Relaxed structures: NiSi

In NiSi, one Si atom in 16 was replaced by Ga or As. All runs used one cell of 32 atoms, in which the atoms and the lattice relaxed.

Ga substituting for Si in NiSi (P213), 1 in 16, relaxed in PBE (VASP):
{"group": "R3", "cell": {"a": 12.777, "c": 7.867}, "sites": [["Ga", "3a", 0, 0, 0.5957], ["Ni", "3a", 0, 0, 0.905], ["Ni", "9b", 0.0481, 0.6996, 0.7005], ["Ni", "9b", 0.0518, 0.2068, 0.7051], ["Ni", "9b", 0.1355, 0.0159, 0.3592], ["Ni", "9b", 0.1506, 0.4507, 0.7004], ["Ni", "9b", 0.167, 0.8318, 0.2318], ["Si", "9b", 0.0193, 0.8834, 0.1333], ["Si", "9b", 0.0203, 0.3856, 0.1355], ["Si", "9b", 0.0339, 0.816, 0.4681], ["Si", "9b", 0.1658, 0.8317, 0.9304], ["Si", "9b", 0.1865, 0.7178, 0.4688]]}

As substituting for Si in NiSi (P213), 1 in 16, relaxed in PBE (VASP):
{"group": "R3", "cell": {"a": 12.793, "c": 7.933}, "sites": [["As", "3a", 0, 0, 0.5965], ["Ni", "3a", 0, 0, 0.9161], ["Ni", "9b", 0.05, 0.7013, 0.7007], ["Ni", "9b", 0.0519, 0.206, 0.7041], ["Ni", "9b", 0.1395, 0.016, 0.356], ["Ni", "9b", 0.151, 0.4501, 0.6991], ["Ni", "9b", 0.1674, 0.8308, 0.2312], ["Si", "9b", 0.0011, 0.5011, 0.5971], ["Si", "9b", 0.0191, 0.3841, 0.1357], ["Si", "9b", 0.0196, 0.8836, 0.1361], ["Si", "9b", 0.0341, 0.8134, 0.4641], ["Si", "9b", 0.1856, 0.7184, 0.4717]]}
